Relaxed structures: CoNi2TeO6

Biaxial strain was applied to CoNi2TeO6 in the (0001) plane. Positive strain is tensile. Indices refer to the conventional cell of the ordered crystal (R3). The atoms and the rest of the lattice relaxed, so that the only stress is the imposed one.

CoNi2TeO6 (R3), -1.5% biaxial strain in the (0001) plane, spin-polarized, relaxed in PBE (VASP):
{"group": "R3", "cell": {"a": 5.087, "c": 14.189}, "sites": [["Co", "3a", 0, 0, 0.5065], ["Ni", "3a", 0, 0, 0.0172], ["Ni", "3a", 0, 0, 0.2176], ["O", "9b", 0.003, 0.3041, 0.6157], ["O", "9b", 0.0276, 0.6732, 0.7782], ["Te", "3a", 0, 0, 0.7083]]}

CoNi2TeO6 (R3), +1.5% biaxial strain in the (0001) plane, spin-polarized, relaxed in PBE (VASP):
{"group": "R3", "cell": {"a": 5.242, "c": 13.761}, "sites": [["Co", "3a", 0, 0, 0.5018], ["Ni", "3a", 0, 0, 0.0164], ["Ni", "3a", 0, 0, 0.2197], ["O", "9b", 0.0022, 0.3, 0.616], ["O", "9b", 0.0296, 0.6753, 0.7787], ["Te", "3a", 0, 0, 0.7095]]}

CoNi2TeO6 (R3), +3% biaxial strain in the (0001) plane, spin-polarized, relaxed in PBE (VASP) (doubtful):
{"group": "R3", "cell": {"a": 5.319, "c": 13.562}, "sites": [["Co", "3a", 0, 0, 0.5004], ["Ni", "3a", 0, 0, 0.7795], ["Ni", "3a", 0, 0, 0.9838], ["O", "9b", 0.0085, 0.6966, 0.8877], ["O", "9b", 0.0371, 0.3685, 0.0506], ["Te", "3a", 0, 0, 0.2899]]}

CoNi2TeO6 (R3), +3% biaxial strain in the (0001) plane, other dimensions held, spin-polarized, relaxed in PBE (VASP):
{"group": "R3", "cell": {"a": 5.319, "c": 13.972}, "sites": [["Co", "3a", 0, 0, 0.499], ["Ni", "3a", 0, 0, 0.7794], ["Ni", "3a", 0, 0, 0.9825], ["O", "9b", 0.0099, 0.6956, 0.8886], ["O", "9b", 0.0372, 0.3688, 0.0501], ["Te", "3a", 0, 0, 0.2914]]}
